Relaxed structures: MoSeTe

In MoSeTe, every Mo atom was replaced by W or Re. Each began in the structure of MoSeTe, and the atoms and the lattice relaxed within its symmetry.

MoSeTe (Pm), relaxed in r2SCAN+D3(BJ) (our DFT code):
{"group": "Pm", "cell": {"a": 5.904, "b": 3.415, "c": 7.157, "beta": 103.66}, "sites": [["Mo", "1a", 0.6664, 0, 0.0008], ["Mo", "1b", 0.1671, 0.5, 0], ["Se", "1a", 0.268, 0, 0.7709], ["Se", "1b", 0.9003, 0.5, 0.2293], ["Te", "1a", 0.4085, 0, 0.2683], ["Te", "1b", 0.7571, 0.5, 0.7326]]}

MoSeTe (Pm), relaxed in rVV10 (our DFT code):
{"group": "Pm", "cell": {"a": 6.002, "b": 3.475, "c": 7.198, "beta": 103.54}, "sites": [["Mo", "1a", 0.6664, 0, 0.0009], ["Mo", "1b", 0.1672, 0.5, 0.9999], ["Se", "1a", 0.2684, 0, 0.7681], ["Se", "1b", 0.9, 0.5, 0.232], ["Te", "1a", 0.4075, 0, 0.2714], ["Te", "1b", 0.7578, 0.5, 0.7296]]}

MoSeTe (Pm), relaxed in vdW-DF3-opt1 (Quantum ESPRESSO):
{"group": "Pm", "cell": {"a": 5.888, "b": 3.409, "c": 7.116, "beta": 103.6}, "sites": [["Mo", "1a", 0.6663, 0, 0.0011], ["Mo", "1b", 0.1673, 0.5, 0.9998], ["Se", "1a", 0.2676, 0, 0.7681], ["Se", "1b", 0.9006, 0.5, 0.2319], ["Te", "1a", 0.4091, 0, 0.2733], ["Te", "1b", 0.7564, 0.5, 0.7278]]}

MoSeTe (Pm), relaxed in HSE06+D3(BJ) (our DFT code):
{"group": "Pm", "cell": {"a": 5.769, "b": 3.336, "c": 6.832, "beta": 104.49}, "sites": [["Mo", "1a", 0.6663, 0, 0.0015], ["Mo", "1b", 0.1673, 0.5, 0.9996], ["Se", "1a", 0.2615, 0, 0.7573], ["Se", "1b", 0.9073, 0.5, 0.2427], ["Te", "1a", 0.4137, 0, 0.2803], ["Te", "1b", 0.7512, 0.5, 0.7208]]}

MoSeTe (Pm), relaxed in optB88-vdW (CP2K):
{"group": "Pm", "cell": {"a": 6.022, "b": 3.492, "c": 7.297, "beta": 102.81}, "sites": [["Mo", "1a", 0.6665, 0, 0.0005], ["Mo", "1b", 0.1673, 0.5, 0.0003], ["Se", "1a", 0.2725, 0, 0.7732], ["Se", "1b", 0.8955, 0.5, 0.2271], ["Te", "1a", 0.4035, 0, 0.2672], ["Te", "1b", 0.7621, 0.5, 0.7337]]}

WSeTe (Pm), relaxed in r2SCAN+D3(BJ) (our DFT code):
{"group": "Pm", "cell": {"a": 5.895, "b": 3.413, "c": 7.201, "beta": 103.5}, "sites": [["Se", "1a", 0.2685, 0, 0.7716], ["Se", "1b", 0.8998, 0.5, 0.2286], ["Te", "1a", 0.4081, 0, 0.2677], ["Te", "1b", 0.7574, 0.5, 0.7333], ["W", "1a", 0.6663, 0, 0.0006], ["W", "1b", 0.1672, 0.5, 0.0002]]}

WSeTe (Pm), relaxed in rVV10 (our DFT code):
{"group": "Pm", "cell": {"a": 5.992, "b": 3.472, "c": 7.239, "beta": 103.4}, "sites": [["Se", "1a", 0.2688, 0, 0.7685], ["Se", "1b", 0.8996, 0.5, 0.2316], ["Te", "1a", 0.4073, 0, 0.2711], ["Te", "1b", 0.758, 0.5, 0.73], ["W", "1a", 0.6663, 0, 0.0007], ["W", "1b", 0.1674, 0.5, 0.0001]]}

WSeTe (Pm), relaxed in HSE06+D3(BJ) (our DFT code):
{"group": "Pm", "cell": {"a": 5.774, "b": 3.342, "c": 6.865, "beta": 104.33}, "sites": [["Se", "1a", 0.2619, 0, 0.757], ["Se", "1b", 0.9069, 0.5, 0.2429], ["Te", "1a", 0.4134, 0, 0.2809], ["Te", "1b", 0.7515, 0.5, 0.7203], ["W", "1a", 0.6662, 0, 0.0013], ["W", "1b", 0.1675, 0.5, 0.9997]]}

WSeTe (Pm), relaxed in optB88-vdW (CP2K):
{"group": "Pm", "cell": {"a": 5.992, "b": 3.479, "c": 7.322, "beta": 102.55}, "sites": [["Se", "1a", 0.2735, 0, 0.7746], ["Se", "1b", 0.8942, 0.5, 0.2256], ["Te", "1a", 0.4026, 0, 0.2663], ["Te", "1b", 0.7632, 0.5, 0.7347], ["W", "1a", 0.6664, 0, 0.0004], ["W", "1b", 0.1674, 0.5, 0.0004]]}

ReSeTe (Pm), unstable to distortion according to a learned potential, relaxed in r2SCAN+D3(BJ) (our DFT code):
{"group": "Pm", "cell": {"a": 6.085, "b": 3.236, "c": 7.296, "beta": 104.95}, "sites": [["Re", "1a", 0.6095, 0, 0.0012], ["Re", "1b", 0.2092, 0.5, 0.9991], ["Se", "1a", 0.251, 0, 0.7489], ["Se", "1b", 0.9047, 0.5, 0.1953], ["Te", "1a", 0.4203, 0, 0.29], ["Te", "1b", 0.7727, 0.5, 0.7676]]}

ReSeTe (Pm), unstable to distortion according to a learned potential, relaxed in rVV10 (our DFT code):
{"group": "Pm", "cell": {"a": 6.16, "b": 3.301, "c": 7.37, "beta": 105.0}, "sites": [["Re", "1a", 0.6075, 0, 0.0013], ["Re", "1b", 0.2123, 0.5, 0.999], ["Se", "1a", 0.2492, 0, 0.7439], ["Se", "1b", 0.9055, 0.5, 0.198], ["Te", "1a", 0.4211, 0, 0.2946], ["Te", "1b", 0.7718, 0.5, 0.7651]]}

ReSeTe (Pm), unstable to distortion according to a learned potential, relaxed in vdW-DF3-opt1 (Quantum ESPRESSO):
{"group": "Pm", "cell": {"a": 6.056, "b": 3.232, "c": 7.327, "beta": 104.71}, "sites": [["Re", "1a", 0.607, 0, 0.0017], ["Re", "1b", 0.2114, 0.5, 0.9983], ["Se", "1a", 0.2501, 0, 0.7461], ["Se", "1b", 0.9049, 0.5, 0.1953], ["Te", "1a", 0.4217, 0, 0.2962], ["Te", "1b", 0.7722, 0.5, 0.7643]]}

ReSeTe (Pm), unstable to distortion according to a learned potential, relaxed in HSE06+D3(BJ) (our DFT code):
{"group": "Pm", "cell": {"a": 6.037, "b": 3.175, "c": 6.903, "beta": 106.01}, "sites": [["Re", "1a", 0.6112, 0, 0.0011], ["Re", "1b", 0.2057, 0.5, 0.9997], ["Se", "1a", 0.245, 0, 0.7355], ["Se", "1b", 0.91, 0.5, 0.2076], ["Te", "1a", 0.4258, 0, 0.3023], ["Te", "1b", 0.7698, 0.5, 0.7558]]}

ReSeTe (Pm), unstable to distortion according to a learned potential, relaxed in optB88-vdW (CP2K):
{"group": "Pm", "cell": {"a": 6.121, "b": 3.312, "c": 7.447, "beta": 104.17}, "sites": [["Re", "1a", 0.6077, 0, 0.0011], ["Re", "1b", 0.2136, 0.5, 0.9995], ["Se", "1a", 0.2533, 0, 0.7492], ["Se", "1b", 0.9012, 0.5, 0.1946], ["Te", "1a", 0.417, 0, 0.2911], ["Te", "1b", 0.7746, 0.5, 0.7666]]}
